Relaxed structures: ZrTiHf2C2N2

One point defect at a time was put into ZrTiHf2C2N2: C vacancy; Ti vacancy; Hf vacancy. The perfect cell has 32 atoms. Its lattice was held, and the atoms relaxed.

ZrTiHf2C2N2 (P4/mmm), relaxed in r2SCAN:
{"group": "P4/mmm", "cell": {"a": 3.222, "c": 9.026}, "sites": [["C", "2g", 0, 0, 0.2579], ["Hf", "2h", 0.5, 0.5, 0.2613], ["N", "1c", 0.5, 0.5, 0], ["N", "1d", 0.5, 0.5, 0.5], ["Ti", "1b", 0, 0, 0.5], ["Zr", "1a", 0, 0, 0]]}

ZrTiHf2C2N2 (P4/mmm), relaxed in PBEsol:
{"group": "P4/mmm", "cell": {"a": 3.199, "c": 8.965}, "sites": [["C", "2g", 0, 0, 0.258], ["Hf", "2h", 0.5, 0.5, 0.2603], ["N", "1c", 0.5, 0.5, 0], ["N", "1d", 0.5, 0.5, 0.5], ["Ti", "1b", 0, 0, 0.5], ["Zr", "1a", 0, 0, 0]]}

A neutral C vacancy in ZrTiHf2C2N2 (P4/mmm), 32-atom cell, relaxed in r2SCAN:
{"group": "I4mm", "cell": {"a": 6.444, "c": 18.051}, "sites": [["C", "2a", 0, 0, 0.3693], ["C", "2a", 0, 0, 0.6294], ["C", "2a", 0, 0, 0.8712], ["C", "4b", 0, 0.5, 0.1288], ["C", "4b", 0, 0.5, 0.3707], ["Hf", "8c", 0.2435, 0.2435, 0.6301], ["Hf", "8c", 0.2499, 0.2499, 0.87], ["N", "8c", 0.2474, 0.2474, 0.2497], ["N", "8c", 0.2484, 0.2484, 0.0002], ["Ti", "2a", 0, 0, 0.2561], ["Ti", "2a", 0, 0, 0.7514], ["Ti", "4b", 0, 0.5, 0.249], ["Zr", "2a", 0, 0, 0.4988], ["Zr", "2a", 0, 0, 0.995], ["Zr", "4b", 0, 0.5, 0.0013]]}

A neutral C vacancy in ZrTiHf2C2N2 (P4/mmm), 32-atom cell, relaxed in PBEsol:
{"group": "I4mm", "cell": {"a": 6.398, "c": 17.93}, "sites": [["C", "2a", 0, 0, 0.3694], ["C", "2a", 0, 0, 0.6294], ["C", "2a", 0, 0, 0.8711], ["C", "4b", 0, 0.5, 0.1288], ["C", "4b", 0, 0.5, 0.3706], ["Hf", "8c", 0.2439, 0.2439, 0.6296], ["Hf", "8c", 0.2499, 0.2499, 0.8704], ["N", "8c", 0.2473, 0.2473, 0.2497], ["N", "8c", 0.2483, 0.2483, 0.0003], ["Ti", "2a", 0, 0, 0.2562], ["Ti", "2a", 0, 0, 0.7513], ["Ti", "4b", 0, 0.5, 0.249], ["Zr", "2a", 0, 0, 0.499], ["Zr", "2a", 0, 0, 0.9949], ["Zr", "4b", 0, 0.5, 0.0012]]}

A neutral Ti vacancy in ZrTiHf2C2N2 (P4/mmm), 32-atom cell, relaxed in r2SCAN:
{"group": "I4/mmm", "cell": {"a": 6.444, "c": 18.051}, "sites": [["C", "4e", 0, 0, 0.1274], ["C", "4e", 0, 0, 0.3788], ["C", "8g", 0, 0.5, 0.1199], ["Hf", "16m", 0.2465, 0.2465, 0.1173], ["N", "8f", 0.25, 0.25, 0.25], ["N", "8h", 0.2321, 0.2321, 0.5], ["Ti", "2b", 0, 0, 0.5], ["Ti", "4c", 0, 0.5, 0], ["Zr", "4d", 0, 0.5, 0.25], ["Zr", "4e", 0, 0, 0.2512]]}

A neutral Ti vacancy in ZrTiHf2C2N2 (P4/mmm), 32-atom cell, relaxed in PBEsol:
{"group": "I4/mmm", "cell": {"a": 6.398, "c": 17.93}, "sites": [["C", "4e", 0, 0, 0.1268], ["C", "4e", 0, 0, 0.3788], ["C", "8g", 0, 0.5, 0.12], ["Hf", "16m", 0.2469, 0.2469, 0.118], ["N", "8f", 0.25, 0.25, 0.25], ["N", "8h", 0.233, 0.233, 0.5], ["Ti", "2b", 0, 0, 0.5], ["Ti", "4c", 0, 0.5, 0], ["Zr", "4d", 0, 0.5, 0.25], ["Zr", "4e", 0, 0, 0.2512]]}

A neutral Hf vacancy in ZrTiHf2C2N2 (P4/mmm), 32-atom cell, relaxed in r2SCAN:
{"group": "I4mm", "cell": {"a": 6.444, "c": 18.051}, "sites": [["C", "8c", 0.2448, 0.2448, 0.8802], ["C", "8c", 0.2494, 0.2494, 0.6208], ["Hf", "2a", 0, 0, 0.1152], ["Hf", "2a", 0, 0, 0.6251], ["Hf", "2a", 0, 0, 0.8827], ["Hf", "4b", 0, 0.5, 0.1194], ["Hf", "4b", 0, 0.5, 0.3802], ["N", "2a", 0, 0, 0.2426], ["N", "2a", 0, 0, 0.5036], ["N", "2a", 0, 0, 0.75], ["N", "2a", 0, 0, 0.9991], ["N", "4b", 0, 0.5, 0.2516], ["N", "4b", 0, 0.5, 0.4991], ["Ti", "8c", 0.2354, 0.2354, 0.4954], ["Zr", "8c", 0.2447, 0.2447, 0.2539]]}

A neutral Hf vacancy in ZrTiHf2C2N2 (P4/mmm), 32-atom cell, relaxed in PBEsol:
{"group": "I4mm", "cell": {"a": 6.398, "c": 17.93}, "sites": [["C", "8c", 0.2458, 0.2458, 0.8802], ["C", "8c", 0.2494, 0.2494, 0.6207], ["Hf", "2a", 0, 0, 0.1157], ["Hf", "2a", 0, 0, 0.6252], ["Hf", "2a", 0, 0, 0.8818], ["Hf", "4b", 0, 0.5, 0.12], ["Hf", "4b", 0, 0.5, 0.3799], ["N", "2a", 0, 0, 0.2429], ["N", "2a", 0, 0, 0.503], ["N", "2a", 0, 0, 0.7502], ["N", "2a", 0, 0, 0.999], ["N", "4b", 0, 0.5, 0.2513], ["N", "4b", 0, 0.5, 0.4993], ["Ti", "8c", 0.2367, 0.2367, 0.4962], ["Zr", "8c", 0.2449, 0.2449, 0.2532]]}
